Relaxed structures: TaRh2Al

A uniaxial stress strained TaRh2Al along [110]. Positive strain is tensile. The atoms and the rest of the lattice relaxed, so that the only stress is the imposed one.

TaRh2Al (P4/mmm), relaxed in PBEsol (our DFT code):
{"group": "P4/mmm", "cell": {"a": 2.874, "c": 6.899}, "sites": [["Al", "1d", 0.5, 0.5, 0.5], ["Rh", "2g", 0, 0, 0.2732], ["Ta", "1c", 0.5, 0.5, 0]]}

TaRh2Al (P4/mmm), relaxed in rev-vdW-DF2 (VASP):
{"group": "P4/mmm", "cell": {"a": 2.89, "c": 6.939}, "sites": [["Al", "1d", 0.5, 0.5, 0.5], ["Rh", "2g", 0, 0, 0.2735], ["Ta", "1c", 0.5, 0.5, 0]]}

TaRh2Al (P4/mmm), relaxed in BEEF-vdW (VASP):
{"group": "P4/mmm", "cell": {"a": 2.913, "c": 6.986}, "sites": [["Al", "1d", 0.5, 0.5, 0.5], ["Rh", "2g", 0, 0, 0.2739], ["Ta", "1c", 0.5, 0.5, 0]]}

TaRh2Al (P4/mmm), relaxed in HSE06 (our DFT code):
{"group": "P4/mmm", "cell": {"a": 2.878, "c": 6.892}, "sites": [["Al", "1d", 0.5, 0.5, 0.5], ["Rh", "2g", 0, 0, 0.2762], ["Ta", "1c", 0.5, 0.5, 0]]}

TaRh2Al (P4/mmm), -1% uniaxial strain along [110], relaxed in r2SCAN (our DFT code):
{"group": "Cmmm", "cell": {"a": 4.04, "b": 4.097, "c": 6.936}, "sites": [["Al", "2c", 0, 0.5, 0.5], ["Rh", "4k", 0, 0, 0.2744], ["Ta", "2b", 0, 0.5, 0]]}

TaRh2Al (P4/mmm), -1% uniaxial strain along [110], relaxed in PBEsol (our DFT code):
{"group": "Cmmm", "cell": {"a": 4.023, "b": 4.079, "c": 6.92}, "sites": [["Al", "2c", 0, 0.5, 0.5], ["Rh", "4k", 0, 0, 0.273], ["Ta", "2b", 0, 0.5, 0]]}

TaRh2Al (P4/mmm), -1% uniaxial strain along [110], relaxed in rev-vdW-DF2 (VASP):
{"group": "Cmmm", "cell": {"a": 4.046, "b": 4.103, "c": 6.959}, "sites": [["Al", "2c", 0, 0.5, 0.5], ["Rh", "4k", 0, 0, 0.2734], ["Ta", "2b", 0, 0.5, 0]]}

TaRh2Al (P4/mmm), -1% uniaxial strain along [110], relaxed in BEEF-vdW (VASP):
{"group": "Cmmm", "cell": {"a": 4.078, "b": 4.135, "c": 7.007}, "sites": [["Al", "2c", 0, 0.5, 0.5], ["Rh", "4k", 0, 0, 0.2738], ["Ta", "2b", 0, 0.5, 0]]}

TaRh2Al (P4/mmm), -1% uniaxial strain along [110], relaxed in HSE06 (our DFT code):
{"group": "Cmmm", "cell": {"a": 4.028, "b": 4.087, "c": 6.908}, "sites": [["Al", "2c", 0, 0.5, 0.5], ["Rh", "4k", 0, 0, 0.2761], ["Ta", "2b", 0, 0.5, 0]]}

TaRh2Al (P4/mmm), -2% uniaxial strain along [110], relaxed in r2SCAN (our DFT code):
{"group": "Cmmm", "cell": {"a": 3.999, "b": 4.113, "c": 6.958}, "sites": [["Al", "2c", 0, 0.5, 0.5], ["Rh", "4k", 0, 0, 0.2743], ["Ta", "2b", 0, 0.5, 0]]}

TaRh2Al (P4/mmm), -2% uniaxial strain along [110], relaxed in PBEsol (our DFT code):
{"group": "Cmmm", "cell": {"a": 3.983, "b": 4.095, "c": 6.944}, "sites": [["Al", "2c", 0, 0.5, 0.5], ["Rh", "4k", 0, 0, 0.2729], ["Ta", "2b", 0, 0.5, 0]]}

TaRh2Al (P4/mmm), -2% uniaxial strain along [110], relaxed in rev-vdW-DF2 (VASP):
{"group": "Cmmm", "cell": {"a": 4.005, "b": 4.119, "c": 6.982}, "sites": [["Al", "2c", 0, 0.5, 0.5], ["Rh", "4k", 0, 0, 0.2732], ["Ta", "2b", 0, 0.5, 0]]}

TaRh2Al (P4/mmm), -2% uniaxial strain along [110], relaxed in BEEF-vdW (VASP):
{"group": "Cmmm", "cell": {"a": 4.037, "b": 4.151, "c": 7.03}, "sites": [["Al", "2c", 0, 0.5, 0.5], ["Rh", "4k", 0, 0, 0.2737], ["Ta", "2b", 0, 0.5, 0]]}

TaRh2Al (P4/mmm), -2% uniaxial strain along [110], relaxed in HSE06 (our DFT code):
{"group": "Cmmm", "cell": {"a": 3.987, "b": 4.105, "c": 6.925}, "sites": [["Al", "2c", 0, 0.5, 0.5], ["Rh", "4k", 0, 0, 0.276], ["Ta", "2b", 0, 0.5, 0]]}

TaRh2Al (P4/mmm), -3% uniaxial strain along [110], relaxed in r2SCAN (our DFT code):
{"group": "Cmmm", "cell": {"a": 3.958, "b": 4.13, "c": 6.983}, "sites": [["Al", "2c", 0, 0.5, 0.5], ["Rh", "4k", 0, 0, 0.2741], ["Ta", "2b", 0, 0.5, 0]]}

TaRh2Al (P4/mmm), -3% uniaxial strain along [110], relaxed in PBEsol (our DFT code):
{"group": "Cmmm", "cell": {"a": 3.942, "b": 4.111, "c": 6.97}, "sites": [["Al", "2c", 0, 0.5, 0.5], ["Rh", "4k", 0, 0, 0.2727], ["Ta", "2b", 0, 0.5, 0]]}

TaRh2Al (P4/mmm), -3% uniaxial strain along [110], relaxed in rev-vdW-DF2 (VASP):
{"group": "Cmmm", "cell": {"a": 3.964, "b": 4.136, "c": 7.008}, "sites": [["Al", "2c", 0, 0.5, 0.5], ["Rh", "4k", 0, 0, 0.273], ["Ta", "2b", 0, 0.5, 0]]}

TaRh2Al (P4/mmm), -3% uniaxial strain along [110], relaxed in BEEF-vdW (VASP):
{"group": "Cmmm", "cell": {"a": 3.996, "b": 4.168, "c": 7.056}, "sites": [["Al", "2c", 0, 0.5, 0.5], ["Rh", "4k", 0, 0, 0.2735], ["Ta", "2b", 0, 0.5, 0]]}

TaRh2Al (P4/mmm), -3% uniaxial strain along [110], relaxed in HSE06 (our DFT code):
{"group": "Cmmm", "cell": {"a": 3.947, "b": 4.124, "c": 6.944}, "sites": [["Al", "2c", 0, 0.5, 0.5], ["Rh", "4k", 0, 0, 0.2759], ["Ta", "2b", 0, 0.5, 0]]}

TaRh2Al (P4/mmm), -3% uniaxial strain along [110], other dimensions held, relaxed in r2SCAN (our DFT code):
{"group": "Cmmm", "cell": {"a": 3.958, "b": 4.081, "c": 6.915}, "sites": [["Al", "2c", 0, 0.5, 0.5], ["Rh", "4k", 0, 0, 0.2748], ["Ta", "2b", 0, 0.5, 0]]}

TaRh2Al (P4/mmm), -3% uniaxial strain along [110], other dimensions held, relaxed in PBEsol (our DFT code):
{"group": "Cmmm", "cell": {"a": 3.942, "b": 4.064, "c": 6.899}, "sites": [["Al", "2c", 0, 0.5, 0.5], ["Rh", "4k", 0, 0, 0.2735], ["Ta", "2b", 0, 0.5, 0]]}

TaRh2Al (P4/mmm), -3% uniaxial strain along [110], other dimensions held, relaxed in rev-vdW-DF2 (VASP):
{"group": "Cmmm", "cell": {"a": 3.964, "b": 4.087, "c": 6.938}, "sites": [["Al", "2c", 0, 0.5, 0.5], ["Rh", "4k", 0, 0, 0.2738], ["Ta", "2b", 0, 0.5, 0]]}

TaRh2Al (P4/mmm), -3% uniaxial strain along [110], other dimensions held, relaxed in BEEF-vdW (VASP):
{"group": "Cmmm", "cell": {"a": 3.996, "b": 4.119, "c": 6.986}, "sites": [["Al", "2c", 0, 0.5, 0.5], ["Rh", "4k", 0, 0, 0.2742], ["Ta", "2b", 0, 0.5, 0]]}

TaRh2Al (P4/mmm), -3% uniaxial strain along [110], other dimensions held, relaxed in HSE06 (our DFT code):
{"group": "Cmmm", "cell": {"a": 3.947, "b": 4.069, "c": 6.894}, "sites": [["Al", "2c", 0, 0.5, 0.5], ["Rh", "4k", 0, 0, 0.2764], ["Ta", "2b", 0, 0.5, 0]]}
